Relaxed structures: HgSe

Biaxial strain was applied to HgSe in the (001) plane. Positive strain is tensile. The atoms and the rest of the lattice relaxed, so that the only stress is the imposed one.

HgSe (F-43m), relaxed in PBE+D3 (GPAW):
{"group": "F-43m", "cell": {"a": 6.171}, "sites": [["Hg", "4a", 0, 0, 0], ["Se", "4c", 0.25, 0.25, 0.25]]}

HgSe (F-43m), +1.5% biaxial strain in the (001) plane, relaxed in PBE (CP2K):
{"group": "I-4m2", "cell": {"a": 4.511, "c": 6.148}, "sites": [["Hg", "2a", 0, 0, 0], ["Se", "2c", 0, 0.5, 0.25]]}

HgSe (F-43m), +3% biaxial strain in the (001) plane, relaxed in PBE (CP2K):
{"group": "I-4m2", "cell": {"a": 4.578, "c": 6.008}, "sites": [["Hg", "2a", 0, 0, 0], ["Se", "2d", 0, 0.5, 0.75]]}

HgSe (F-43m), +4.5% biaxial strain in the (001) plane, relaxed in PBE+D3 (GPAW):
{"group": "I-4m2", "cell": {"a": 4.56, "c": 5.705}, "sites": [["Hg", "2a", 0, 0, 0], ["Se", "2d", 0, 0.5, 0.75]]}

HgSe (F-43m), +4.5% biaxial strain in the (001) plane, relaxed in PBE (CP2K):
{"group": "I-4m2", "cell": {"a": 4.645, "c": 5.866}, "sites": [["Hg", "2a", 0, 0, 0], ["Se", "2d", 0, 0.5, 0.75]]}

HgSe (F-43m), +4.5% biaxial strain in the (001) plane, other dimensions held, relaxed in PBE (CP2K):
{"group": "I-4m2", "cell": {"a": 4.645, "c": 6.286}, "sites": [["Hg", "2a", 0, 0, 0], ["Se", "2d", 0, 0.5, 0.75]]}
